Cs3CdPb2F9 (P-3m1)

This crystal was derived from CsPbCl3 (Pm-3m) by replacing Cl by F, then replacing 33.3% of the Pb by Cd in an ordered pattern.

Method
The geometry is from r2SCAN (VASP, 520 eV cutoff) under symmetry constraints. Single-point runs followed with the hybrid HSE06@PBE (GPAW).

Computing times, on virtual CPUs of a shared server
Method | k-points | One run
r2SCAN (VASP) | 4×4×3 | not given
r2SCAN (GPAW) | 4×4×3 | 25 min on 8 CPUs
HSE06@PBE (GPAW) | 2×2×2 | 2 min on 4 CPUs
One run is the wall time to compute the 15-atom cell from scratch, at fixed geometry with those k-points, plus any analysis of its bands, orbitals and charges, which differs between methods.

The HSE06@PBE k-mesh misses a band edge, which was reached by a step of 0.08 eV along the r2SCAN bands. Spin-orbit coupling is left out of the properties listed below, though the crystal holds Pb.

Structure
The crystal is trigonal (P-3m1). Its primitive cell in extended XYZ format, in Å:
15
Lattice="0 -4.7111 -4.7111 -4.7111 0 -4.7111 4.7145 4.7145 -4.7145" pbc="T T T"
F -4.59 -2.355 -7.067
F -0.12 -2.355 -7.067
F 0.002 2.358 -7.069
F -2.355 -4.59 -7.067
F -2.355 -0.12 -7.067
F 2.358 0.002 -7.069
F -2.355 -2.355 -9.303
F 2.358 2.358 -4.713
F -2.355 -2.355 -4.832
Cs 0.022 0.022 -0.022
Cs -0.021 -0.021 -4.691
Cs 0.002 0.002 -9.424
Cd -2.355 -2.355 -7.067
Pb 2.311 2.311 -2.311
Pb 2.405 2.405 -7.116

Stability
At 0 K, the machine-learned potential PET-MAD-S 1.6+D3(BJ) finds it unstable, with imaginary vibration at the zone centre (down to 28i cm⁻¹). Its r2SCAN energy of mixing from CsPbF3 and CsCdF3 in the Pm-3m structure is −3 meV/atom.

Properties
Property | Method and value
Band gap (eV) | r2SCAN gives 4.28, HSE06@PBE gives 4.97
Formation energy (eV/atom) | r2SCAN gives −2.729
Volume per atom (Å³) | r2SCAN gives 20.93

In r2SCAN the gap is indirect; the valence edge is mainly F p and Pb s; the conduction edge is mainly Pb p and Cd s.